Relaxed structures: ZrTaC2

Films of ZrTaC2 with (10-10) faces were cut to different thicknesses. Each has the bulk's composition, and bare surfaces. Indices refer to the conventional cell of the ordered crystal (R-3m). On the cubic axes of the simpler crystal in which Zr and Ta aren't told apart, (10-10) is of the type {211}. The in-plane lattice was held at the bulk's, and all atoms relaxed.

The (10-10) surface of ZrTaC2 (R-3m), 3.7 Å film, relaxed in PBE (VASP):
16
Lattice="15.9412 0 0 0 3.2362 0 0 0 15.8026" pbc="T T F"
C 13.869 0 6.68
Zr 4.87 1.618 6.681
C 6.343 0 6.909
C 2.35 1.618 6.89
Ta 12.557 1.618 6.95
Zr 0.029 1.618 7.099
C 10.3 1.618 7.293
Ta 8.075 1.618 7.64
Ta 2.553 0 8.162
C 0.327 0 8.509
Zr 10.598 0 8.704
C 8.277 0 8.913
Ta 14.012 0 8.852
C 4.284 1.618 8.893
Zr 5.758 0 9.122
C 12.7 1.618 9.123

The (10-10) surface of ZrTaC2 (R-3m), 4.7 Å film, relaxed in PBE (VASP):
20
Lattice="15.9412 0 0 0 3.2362 0 0 0 16.7368" pbc="T T F"
C 9.116 1.618 6.58
C 1.574 1.618 6.712
Ta 13.288 1.618 6.698
Zr 5.345 1.618 6.794
Zr 10.432 0 7.117
Ta 2.568 0 7.423
C 14.439 0 7.413
C 6.573 0 7.573
C 11.942 1.618 8.178
Zr 0 1.618 8.368
Ta 7.971 1.618 8.368
C 4 1.618 8.559
C 9.368 0 9.164
C 1.502 0 9.324
Ta 13.373 0 9.314
Zr 5.509 0 9.62
Zr 10.596 1.618 9.943
Ta 2.653 1.618 10.038
C 14.367 1.618 10.025
C 6.826 1.618 10.156

The (10-10) surface of ZrTaC2 (R-3m), 5.6 Å film, relaxed in PBE (VASP):
24
Lattice="15.9412 0 0 0 3.2362 0 0 0 17.6711" pbc="T T F"
C 1.706 1.618 6.603
Ta 13.205 1.618 6.698
Zr 5.359 1.618 6.838
C 9.186 1.618 6.752
C 14.405 0 7.193
Zr 10.461 0 7.364
Ta 2.631 0 7.47
C 6.566 0 7.613
Zr 0.058 1.618 8.033
Ta 7.987 1.618 8.344
C 12.004 1.618 8.328
C 3.998 1.618 8.545
C 1.316 0 9.126
C 9.251 0 9.343
Ta 13.268 0 9.327
Zr 5.256 0 9.638
C 14.689 1.618 10.058
Ta 2.683 1.618 10.201
Zr 10.794 1.618 10.307
C 6.85 1.618 10.478
Zr 15.896 0 10.833
C 12.069 0 10.919
Ta 8.05 0 10.973
C 3.608 0 11.068
